Computed properties of Pt3TiTeSe7 (Cm)

The starting structure is that of PtSe2 (P-3m1), with 1/4 of the Pt replaced by Ti and 1/8 of the Se replaced by Te in one ordered arrangement.

r2SCAN+D3(BJ): meta-GGA DFT (our DFT code), gave the structure
HSE06+D3(BJ): hybrid DFT (our DFT code), at the r2SCAN+D3(BJ) geometry
rVV10: plane-wave DFT (our DFT code), relaxed for itself
TASK: meta-GGA DFT (VASP), at the r2SCAN+D3(BJ) geometry

Computing times, on virtual CPUs of a shared AMD EPYC server
Method | k-points | One run
r2SCAN+D3(BJ) (our DFT code) | 5×5×5 | 2.1 min on 2 CPUs
r2SCAN+D3(BJ) (VASP) | 5×5×5 | not given
rVV10 (our DFT code) | 5×5×5 | 2.2 min on 1 CPU
TASK (VASP) | 5×5×5 | not given
r2SCAN+rVV10 (our DFT code) | 5×5×5 | 73 s on 2 CPUs
HSEsol (our DFT code) | 5×5×5 | 2.3 min on 8 CPUs
HSE06+D3(BJ) (our DFT code) | 5×5×5 | 2.3 min on 8 CPUs
One run is the wall time to compute the 12-atom cell from scratch, at fixed geometry with those k-points, plus any analysis of its bands, orbitals and charges, which differs between methods.

HSE06+D3(BJ) tends to make a metal's bands too wide and its moments too large, so a GGA is often nearer to measurement. TASK is a meta-GGA for band gaps, whose exchange depends strongly on the kinetic energy density, with LDA correlation. The density of states is a broadened average over interpolated bands, and can be 20% or more from the value at the Fermi level itself.

Method | Formation energy (eV/atom) | Volume per atom (Å³) | Density of states within 0.4 eV of E_F (states/eV per atom)
r2SCAN+D3(BJ) | −0.589 | 22.63 | 0.19
HSE06+D3(BJ) | n/a | n/a | 0.07
rVV10 | −0.473 | 23.18 | 0.31
TASK | n/a | n/a | 0.12

It has no band gap in r2SCAN+D3(BJ). It has none in HSEsol or HSE06+D3(BJ) either.

The crystal is monoclinic, Cm (No. 8), with a = 11.652 Å, b = 7.386 Å, c = 8.444 Å, β = 131.6°. Its sites are Ti 2a (0.9640, 0, 0.939); Se 4b (0.0413, 0.256, 0.833), 2a (0.6896, 0, 0.663), 4b (0.4764, 0.252, 0.180), 2a (0.2273, 0, 0.680), 2a (0.7834, 0, 0.338); Te 2a (0.2839, 0, 0.321); Pt 4b (0.2552, 0.255, 0.512), 2a (0.5060, 0, 0.008).